Relaxed structures: MgAuCu2

One point defect at a time was put into MgAuCu2: Au vacancy; N interstitial. The perfect cell has 32 atoms. Its lattice was held, and the atoms relaxed.

MgAuCu2 (P4/mmm), relaxed in PBEsol:
{"group": "P4/mmm", "cell": {"a": 3.849, "c": 3.823}, "sites": [["Au", "1c", 0.5, 0.5, 0], ["Cu", "2e", 0, 0.5, 0.5], ["Mg", "1a", 0, 0, 0]]}

MgAuCu2 (P4/mmm), relaxed in r2SCAN+SOC:
{"group": "P4/mmm", "cell": {"a": 3.858, "c": 3.846}, "sites": [["Au", "1c", 0.5, 0.5, 0], ["Cu", "2e", 0, 0.5, 0.5], ["Mg", "1a", 0, 0, 0]]}

A neutral Au vacancy in MgAuCu2 (P4/mmm), 32-atom cell, relaxed in r2SCAN:
{"group": "I4/mmm", "cell": {"a": 7.719, "c": 15.448}, "sites": [["Au", "2b", 0, 0, 0.5], ["Au", "4c", 0, 0.5, 0], ["Au", "4d", 0, 0.5, 0.25], ["Au", "4e", 0, 0, 0.2489], ["Cu", "16n", 0, 0.2486, 0.3766], ["Cu", "16n", 0, 0.2517, 0.127], ["Mg", "8f", 0.25, 0.25, 0.25], ["Mg", "8h", 0.2372, 0.2372, 0]]}

A neutral Au vacancy in MgAuCu2 (P4/mmm), 32-atom cell, relaxed in PBEsol:
{"group": "I4/mmm", "cell": {"a": 7.699, "c": 15.293}, "sites": [["Au", "2a", 0, 0, 0], ["Au", "4c", 0, 0.5, 0], ["Au", "4d", 0, 0.5, 0.25], ["Au", "4e", 0, 0, 0.2504], ["Cu", "16n", 0, 0.249, 0.1233], ["Cu", "16n", 0, 0.2512, 0.3728], ["Mg", "8f", 0.25, 0.25, 0.25], ["Mg", "8h", 0.2367, 0.2367, 0.5]]}

A neutral Au vacancy in MgAuCu2 (P4/mmm), 32-atom cell, relaxed in r2SCAN+SOC:
{"group": "I4/mmm", "cell": {"a": 7.715, "c": 15.384}, "sites": [["Au", "2b", 0, 0, 0.5], ["Au", "4c", 0, 0.5, 0], ["Au", "4d", 0, 0.5, 0.25], ["Au", "4e", 0, 0, 0.2486], ["Cu", "16n", 0, 0.2485, 0.3765], ["Cu", "16n", 0, 0.252, 0.127], ["Mg", "8f", 0.25, 0.25, 0.25], ["Mg", "8h", 0.2376, 0.2376, 0]]}

A neutral N interstitial in MgAuCu2 (P4/mmm), 32-atom cell, relaxed in r2SCAN:
{"group": "I4/mmm", "cell": {"a": 7.719, "c": 15.448}, "sites": [["Au", "16m", 0.2471, 0.2471, 0.1261], ["Cu", "8i", 0, 0.2529, 0], ["Cu", "8j", 0, 0.2576, 0.5], ["Cu", "16n", 0, 0.2515, 0.251], ["Mg", "4e", 0, 0, 0.124], ["Mg", "4e", 0, 0, 0.3696], ["Mg", "8g", 0, 0.5, 0.125], ["N", "2b", 0, 0, 0.5]]}

A neutral N interstitial in MgAuCu2 (P4/mmm), 32-atom cell, relaxed in PBEsol:
{"group": "I4/mmm", "cell": {"a": 7.699, "c": 15.293}, "sites": [["Au", "16m", 0.2475, 0.2475, 0.126], ["Cu", "8i", 0, 0.2519, 0], ["Cu", "8j", 0, 0.256, 0.5], ["Cu", "16n", 0, 0.2529, 0.2507], ["Mg", "4e", 0, 0, 0.1248], ["Mg", "4e", 0, 0, 0.368], ["Mg", "8g", 0, 0.5, 0.1243], ["N", "2b", 0, 0, 0.5]]}

A neutral N interstitial in MgAuCu2 (P4/mmm), 32-atom cell, relaxed in r2SCAN+SOC:
{"group": "I4/mmm", "cell": {"a": 7.715, "c": 15.384}, "sites": [["Au", "16m", 0.2471, 0.2471, 0.1262], ["Cu", "8i", 0, 0.2521, 0], ["Cu", "8j", 0, 0.2572, 0.5], ["Cu", "16n", 0, 0.2523, 0.251], ["Mg", "4e", 0, 0, 0.1245], ["Mg", "4e", 0, 0, 0.3692], ["Mg", "8g", 0, 0.5, 0.1246], ["N", "2b", 0, 0, 0.5]]}
